Relaxed structures: Hf3ZrO8

One point defect at a time was put into Hf3ZrO8: O vacancy (4-fold site); Zr-on-Hf antisite (site 2 of 2). The perfect cell has 24 atoms. Its lattice was held, and the atoms relaxed.

A neutral O vacancy (4-fold site) in Hf3ZrO8 (I-42m), 24-atom cell, relaxed in PBEsol (VASP):
23
Lattice="2.5178 2.5178 -5.1425 2.5178 2.5178 5.1425 5.0357 -5.0357 0" pbc="T T T"
O 6.286 -1.257 -3.602
O 3.778 1.25 -3.602
Hf 7.59 -0.031 -2.534
Hf 5.005 2.555 -2.534
O 3.791 -1.245 -1.554
O 6.286 1.25 -1.563
O 1.26 1.26 -1.521
O 6.393 -1.238 -1.047
O 3.798 1.357 -1.047
Zr 5.044 0.008 -0.017
Hf 2.492 2.492 0.034
Hf 7.549 2.513 0.004
Zr 5.026 5.026 -0.004
O 3.773 -1.263 0.988
O 6.302 1.266 1.047
O 3.763 3.763 1.002
O 1.26 1.26 1.131
O 6.297 -1.255 1.538
O 3.781 1.262 1.538
Hf 7.554 0.001 2.547
Hf 5.037 2.519 2.547
O 6.247 -1.304 4.094
O 3.732 1.212 4.094
